Li2Au5 (C2/m)

The starting structure is that of Au (Fm-3m), with 2/7 of the Au replaced by Li in one ordered arrangement.

How was it computed?
We optimised the atoms and lattice with plane-wave PBEsol in GPAW, keeping the symmetry. For comparison we relaxed it with the machine-learned potential PET-OMAD-S.

Computing times, on virtual CPUs of a shared server
Method | k-points | One run
PBEsol (GPAW) | 14×14×5 | 3.5 min on 8 CPUs
PET-OMAD-S | n/a | under 1 s on 1 CPU
One run is the wall time to compute the 7-atom cell from scratch, at fixed geometry with those k-points, plus any analysis of its bands, orbitals and charges, which differs between methods.

The density of states is a broadened average over interpolated bands, and can be 20% or more from the value at the Fermi level itself.

Where are the atoms?
The crystal is monoclinic, C2/m (No. 12), with a = 9.477 Å, b = 2.795 Å, c = 8.626 Å, β = 95.8°. Its sites are Li 4i (0.138, 0, 0.078); Au 4i (0.421, 0, 0.192), 2c (0, 0, 1/2), 4i (0.291, 0, 0.653).

What is known of its stability?
At 0 K, PET-OMAD-S finds no imaginary vibration in a supercell of 56 atoms.

What does the calculation predict?
Property | Method and value
Formation energy (eV/atom) | PBEsol gives −0.269, PET-OMAD-S gives −0.263
Volume per atom (Å³) | PBEsol gives 16.24, PET-OMAD-S gives 15.91
Bulk modulus (GPa) | PET-OMAD-S gives 95
Density of states at E_F (states/eV per atom) | PBEsol gives 0.28

It has no band gap in PBEsol, and the states at the Fermi level are mainly Au d and Au p. Local-orbital PBEsol in the program SIESTA has no result, as it relaxes the parent to another structure.